Relaxed structures: MoB4

One point defect at a time was put into MoB4: Mo vacancy; B interstitial. The perfect cell has 25 atoms. Its lattice was held, and the atoms relaxed.

A neutral Mo vacancy in MoB4 (Immm), 25-atom cell, relaxed in PBEsol (VASP):
{"group": "C2/m", "cell": {"a": 10.122, "b": 5.76, "c": 7.691, "beta": 110.62}, "sites": [["B", "8j", 0.0242, 0.152, 0.2778], ["B", "8j", 0.0739, 0.3389, 0.1094], ["B", "8j", 0.1248, 0.3453, 0.6879], ["B", "8j", 0.175, 0.1542, 0.5134], ["B", "8j", 0.219, 0.1541, 0.0834], ["Mo", "4i", 0.0965, 0.5, 0.3916], ["Mo", "4i", 0.2076, 0, 0.7992]]}

A neutral B interstitial in MoB4 (Immm), 25-atom cell, relaxed in PBEsol (VASP):
26
Lattice="0 0 5.7595 -4.4136 2.4763 2.8798 -5.8848 -4.9525 0" pbc="T T T"
Mo -5.897 -4.919 0.053
B -4.573 -3.164 0.756
B -5.927 -3.833 1.926
B -5.949 -0.928 1.951
B -2.975 1.081 1.974
B -2.983 -0.739 2.177
Mo -4.499 -2.374 2.925
Mo -7.418 -2.412 3.033
B -5.869 -0.63 3.625
B -5.911 -4.084 3.692
B -3.009 0.842 3.71
B -3.024 -0.997 3.933
B -5.902 1.176 3.938
B -7.436 -0.818 4.423
B -7.397 -3.745 4.727
B -4.524 -3.442 4.789
B -4.485 -1.586 5.019
B -4.457 1.701 5.013
B -7.356 -2.195 5.293
Mo -3.006 0.031 5.821
Mo -5.961 0.076 5.801
B -7.412 -3.307 6.622
B -7.429 -1.438 6.797
B -4.488 -1.348 6.751
B -4.464 1.502 6.755
B -5.94 0.883 7.929
